Relaxed structures: Rh2CoAl3

Films of Rh2CoAl3 were cut with (110) or (101) faces. Each has the bulk's composition, and bare surfaces. Indices refer to the conventional cell of the ordered crystal (P4/mmm). On the cubic axes of the simpler crystal in which Co and Rh aren't told apart, (110) is of the type {110} and (101) is of the type {310}. The in-plane lattice was held at the bulk's, and all atoms relaxed.

The (110) surface of Rh2CoAl3 (P4/mmm), 8.3 Å film, spin-polarized, relaxed in PBEsol:
24
Lattice="8.7407 0 0 0 4.1477 0 0 0 19.2214" pbc="T T F"
Al 4.37 0 6.402
Al 1.365 0 6.454
Al 7.375 0 6.454
Co 0 2.074 6.648
Rh 2.851 2.074 6.558
Rh 5.89 2.074 6.558
Al 4.37 2.074 8.537
Co 0 0 8.611
Rh 2.884 0 8.592
Rh 5.857 0 8.592
Al 1.375 2.074 8.581
Al 7.365 2.074 8.581
Al 1.375 0 10.641
Al 7.365 0 10.641
Co 0 2.074 10.611
Rh 2.884 2.074 10.629
Rh 5.857 2.074 10.629
Al 4.37 0 10.684
Co 0 0 12.574
Rh 2.851 0 12.663
Rh 5.89 0 12.663
Al 1.365 2.074 12.767
Al 4.37 2.074 12.819
Al 7.375 2.074 12.767

The (110) surface of Rh2CoAl3 (P4/mmm), 8.3 Å film, spin-polarized, relaxed in r2SCAN (doubtful):
24
Lattice="8.7375 0 0 0 4.1637 0 0 0 19.2214" pbc="T T F"
Al 4.369 0 6.429
Al 1.381 0 6.487
Al 7.356 0 6.487
Rh 2.855 2.082 6.534
Rh 5.883 2.082 6.534
Co 0 2.082 6.581
Al 4.369 2.082 8.521
Co 0 0 8.618
Rh 2.882 0 8.602
Rh 5.856 0 8.602
Al 1.372 2.082 8.559
Al 7.365 2.082 8.559
Co 0 2.082 10.603
Rh 2.882 2.082 10.62
Rh 5.856 2.082 10.62
Al 1.372 0 10.663
Al 4.369 0 10.7
Al 7.365 0 10.663
Co 0 0 12.64
Rh 2.855 0 12.688
Rh 5.883 0 12.688
Al 1.381 2.082 12.734
Al 7.356 2.082 12.734
Al 4.369 2.082 12.792

The (101) surface of Rh2CoAl3 (P4/mmm), 11.1 Å film, spin-polarized, relaxed in PBEsol:
24
Lattice="9.2196 0 0 0 2.9329 0 0 0 23.2583" pbc="T T F"
Rh 5.652 0 6.693
Al 0.587 1.466 6.667
Al 3.773 1.466 7.326
Co 8.248 0 7.593
Rh 1.859 0 8.265
Al 6.518 1.466 8.447
Rh 4.608 0 9.34
Al 9.127 1.466 9.313
Al 2.734 1.466 10.196
Co 7.355 0 10.281
Rh 0.878 0 11.156
Al 5.587 1.466 11.181
Rh 3.678 0 12.103
Al 8.188 1.466 12.077
Co 6.42 0 12.977
Al 1.822 1.466 13.062
Rh 9.167 0 13.918
Al 4.648 1.466 13.946
Al 7.258 1.466 14.811
Rh 2.697 0 14.993
Co 5.528 0 15.666
Al 0.783 1.466 15.933
Rh 8.124 0 16.565
Al 3.969 1.466 16.591

The (101) surface of Rh2CoAl3 (P4/mmm), 11.1 Å film, spin-polarized, relaxed in r2SCAN (doubtful):
24
Lattice="9.2201 0 0 0 2.9442 0 0 0 23.2583" pbc="T T F"
Al 0.64 1.472 6.64
Rh 5.647 0 6.68
Al 3.78 1.472 7.344
Co 8.236 0 7.515
Rh 1.862 0 8.264
Al 6.52 1.472 8.448
Rh 4.617 0 9.344
Al 9.12 1.472 9.282
Al 2.735 1.472 10.204
Co 7.368 0 10.259
Rh 0.873 0 11.148
Al 5.602 1.472 11.19
Rh 3.683 0 12.11
Al 8.175 1.472 12.068
Co 6.408 0 12.999
Al 1.821 1.472 13.054
Rh 9.16 0 13.914
Al 4.656 1.472 13.976
Al 7.256 1.472 14.81
Rh 2.694 0 14.995
Co 5.54 0 15.743
Al 0.776 1.472 15.914
Rh 8.129 0 16.579
Al 3.916 1.472 16.618
